Relaxed structures: NbPtS2Se2

Hydrostatic pressure was applied to NbPtS2Se2. The atoms and the lattice relaxed at each pressure.

NbPtS2Se2 (Pm), relaxed in r2SCAN+D3(BJ) (VASP):
{"group": "Pm", "cell": {"a": 5.922, "b": 3.513, "c": 5.931, "beta": 90.99}, "sites": [["Nb", "1b", 0.0199, 0.5, 0.4531], ["Pt", "1a", 0.0018, 0, 0.0304], ["S", "1a", 0.286, 0, 0.3471], ["S", "1b", 0.2061, 0.5, 0.8442], ["Se", "1a", 0.7648, 0, 0.6656], ["Se", "1b", 0.7214, 0.5, 0.1597]]}

NbPtS2Se2 (Pm), at 1 GPa, relaxed in r2SCAN+D3(BJ) (VASP):
{"group": "Pm", "cell": {"a": 5.798, "b": 3.503, "c": 5.911, "beta": 90.61}, "sites": [["Nb", "1b", 0.0198, 0.5, 0.4523], ["Pt", "1a", 0.0022, 0, 0.0308], ["S", "1a", 0.2932, 0, 0.3489], ["S", "1b", 0.2103, 0.5, 0.8428], ["Se", "1a", 0.7583, 0, 0.6658], ["Se", "1b", 0.7163, 0.5, 0.1594]]}

NbPtS2Se2 (Pm), at 1 GPa, relaxed in rev-vdW-DF2 (VASP):
{"group": "Pm", "cell": {"a": 5.743, "b": 3.506, "c": 5.911, "beta": 90.3}, "sites": [["Nb", "1b", 0.0215, 0.5, 0.4485], ["Pt", "1a", 0.0021, 0, 0.0338], ["S", "1a", 0.3041, 0, 0.3558], ["S", "1b", 0.2117, 0.5, 0.8407], ["Se", "1a", 0.7513, 0, 0.6622], ["Se", "1b", 0.7093, 0.5, 0.159]]}

NbPtS2Se2 (Pm), at 2 GPa, relaxed in r2SCAN+D3(BJ) (VASP):
{"group": "Pm", "cell": {"a": 5.703, "b": 3.494, "c": 5.894, "beta": 90.31}, "sites": [["Nb", "1b", 0.0198, 0.5, 0.4516], ["Pt", "1a", 0.0024, 0, 0.0311], ["S", "1a", 0.2994, 0, 0.3512], ["S", "1b", 0.2133, 0.5, 0.8418], ["Se", "1a", 0.7526, 0, 0.6656], ["Se", "1b", 0.7125, 0.5, 0.1588]]}

NbPtS2Se2 (Pm), at 2 GPa, relaxed in rev-vdW-DF2 (VASP):
{"group": "Pm", "cell": {"a": 5.643, "b": 3.496, "c": 5.898, "beta": 90.05}, "sites": [["Nb", "1b", 0.0215, 0.5, 0.5523], ["Pt", "1a", 0.0024, 0, 0.966], ["S", "1a", 0.3115, 0, 0.6403], ["S", "1b", 0.2144, 0.5, 0.1604], ["Se", "1a", 0.7446, 0, 0.3387], ["Se", "1b", 0.7056, 0.5, 0.8423]]}

NbPtS2Se2 (Pm), at 3 GPa, relaxed in r2SCAN+D3(BJ) (VASP) (doubtful):
{"group": "Pm", "cell": {"a": 5.621, "b": 3.485, "c": 5.878, "beta": 90.07}, "sites": [["Nb", "1b", 0.02, 0.5, 0.4508], ["Pt", "1a", 0.0024, 0, 0.0314], ["S", "1a", 0.3055, 0, 0.3541], ["S", "1b", 0.2156, 0.5, 0.8411], ["Se", "1a", 0.7473, 0, 0.6647], ["Se", "1b", 0.7092, 0.5, 0.1579]]}

NbPtS2Se2 (Pm), at 3 GPa, relaxed in rev-vdW-DF2 (VASP):
{"group": "Pm", "cell": {"a": 5.557, "b": 3.486, "c": 5.888, "beta": 90.39}, "sites": [["Nb", "1b", 0.0217, 0.5, 0.553], ["Pt", "1a", 0.0026, 0, 0.9658], ["S", "1a", 0.3186, 0, 0.6364], ["S", "1b", 0.2166, 0.5, 0.1615], ["Se", "1a", 0.7381, 0, 0.3397], ["Se", "1b", 0.7024, 0.5, 0.8436]]}

NbPtS2Se2 (Pm), at 4 GPa, relaxed in r2SCAN+D3(BJ) (VASP) (doubtful):
{"group": "Pm", "cell": {"a": 5.535, "b": 3.475, "c": 5.866, "beta": 90.19}, "sites": [["Nb", "1b", 0.0211, 0.5, 0.5508], ["Pt", "1a", 0.0016, 0, 0.9682], ["S", "1a", 0.3143, 0, 0.6394], ["S", "1b", 0.2165, 0.5, 0.1593], ["Se", "1a", 0.7403, 0, 0.3385], ["Se", "1b", 0.7061, 0.5, 0.8438]]}

NbPtS2Se2 (Pm), at 4 GPa, relaxed in rev-vdW-DF2 (VASP):
{"group": "Pm", "cell": {"a": 5.49, "b": 3.477, "c": 5.878, "beta": 90.63}, "sites": [["Nb", "1b", 0.0213, 0.5, 0.5533], ["Pt", "1a", 0.0036, 0, 0.9653], ["S", "1a", 0.3235, 0, 0.634], ["S", "1b", 0.2187, 0.5, 0.1626], ["Se", "1a", 0.7329, 0, 0.34], ["Se", "1b", 0.6999, 0.5, 0.8448]]}
